Relaxed structures: BaIrO3

In BaIrO3, a fraction x of the Ba atoms was replaced by Sr. Every composition used one cell of 10 atoms with 2 of these sites, and the atoms and the lattice relaxed.

BaIrO3 (P63mc), relaxed in r2SCAN (VASP):
{"group": "P6_3mc", "cell": {"a": 5.774, "c": 5.157}, "sites": [["Ba", "2b", "1/3", "2/3", 0.0138], ["Ir", "2a", 0, 0, 0.3325], ["O", "6c", 0.1576, 0.3152, 0.5837]]}

BaIrO3 (P63mc), relaxed in PBEsol (GPAW):
{"group": "P6_3mc", "cell": {"a": 5.722, "c": 5.172}, "sites": [["Ba", "2b", "1/3", "2/3", 0.0018], ["Ir", "2a", 0, 0, 0.3353], ["O", "6c", 0.1563, 0.3126, 0.5867]]}

BaIrO3 (P63mc), relaxed in rVV10 (VASP):
{"group": "P6_3mc", "cell": {"a": 5.797, "c": 5.261}, "sites": [["Ba", "2b", "1/3", "2/3", 0.0082], ["Ir", "2a", 0, 0, 0.3335], ["O", "6c", 0.1589, 0.3178, 0.5852]]}

BaIrO3 (P63mc), relaxed in BEEF-vdW (VASP):
{"group": "P6_3mc", "cell": {"a": 5.852, "c": 5.243}, "sites": [["Ba", "2b", "1/3", "2/3", 0.0019], ["Ir", "2a", 0, 0, 0.335], ["O", "6c", 0.1563, 0.3125, 0.5868]]}

BaSrIr2O6 (P3m1), unstable to distortion according to a learned potential, relaxed in PBEsol (GPAW):
{"group": "P3m1", "cell": {"a": 5.643, "c": 5.181}, "sites": [["Ba", "1c", "2/3", "1/3", 0.4969], ["Ir", "1a", 0, 0, 0.341], ["Ir", "1a", 0, 0, 0.8412], ["O", "3d", 0.1585, 0.3171, 0.5949], ["O", "3d", 0.3147, 0.1574, 0.091], ["Sr", "1b", "1/3", "2/3", 0.958]]}

BaSrIr2O6 (P3m1), unstable to distortion according to a learned potential, relaxed in rVV10 (VASP):
{"group": "P3m1", "cell": {"a": 5.718, "c": 5.277}, "sites": [["Ba", "1c", "2/3", "1/3", 0.5009], ["Ir", "1a", 0, 0, 0.3393], ["Ir", "1a", 0, 0, 0.8394], ["O", "3d", 0.1609, 0.3218, 0.5937], ["O", "3d", 0.3197, 0.1598, 0.0894], ["Sr", "1b", "1/3", "2/3", 0.9658]]}

BaSrIr2O6 (P3m1), unstable to distortion according to a learned potential, relaxed in BEEF-vdW (VASP):
{"group": "P3m1", "cell": {"a": 5.78, "c": 5.249}, "sites": [["Ba", "1c", "2/3", "1/3", 0.4959], ["Ir", "1a", 0, 0, 0.3406], ["Ir", "1a", 0, 0, 0.8407], ["O", "3d", 0.1584, 0.3168, 0.5948], ["O", "3d", 0.3142, 0.1571, 0.0909], ["Sr", "1b", "1/3", "2/3", 0.9601]]}

SrIrO3 (P63mc), unstable to distortion according to a learned potential, relaxed in r2SCAN (VASP):
{"group": "P6_3mc", "cell": {"a": 5.588, "c": 5.183}, "sites": [["Ir", "2a", 0, 0, 0.3426], ["O", "6c", 0.1614, 0.3227, 0.5947], ["Sr", "2b", "1/3", "2/3", 0.9707]]}

SrIrO3 (P63mc), unstable to distortion according to a learned potential, relaxed in PBEsol (GPAW):
{"group": "P6_3mc", "cell": {"a": 5.532, "c": 5.185}, "sites": [["Ir", "2a", 0, 0, 0.3442], ["O", "6c", 0.1605, 0.321, 0.5963], ["Sr", "2b", "1/3", "2/3", 0.964]]}

SrIrO3 (P63mc), unstable to distortion according to a learned potential, relaxed in rVV10 (VASP):
{"group": "P6_3mc", "cell": {"a": 5.61, "c": 5.285}, "sites": [["Ir", "2a", 0, 0, 0.3424], ["O", "6c", 0.1627, 0.3254, 0.5949], ["Sr", "2b", "1/3", "2/3", 0.9703]]}
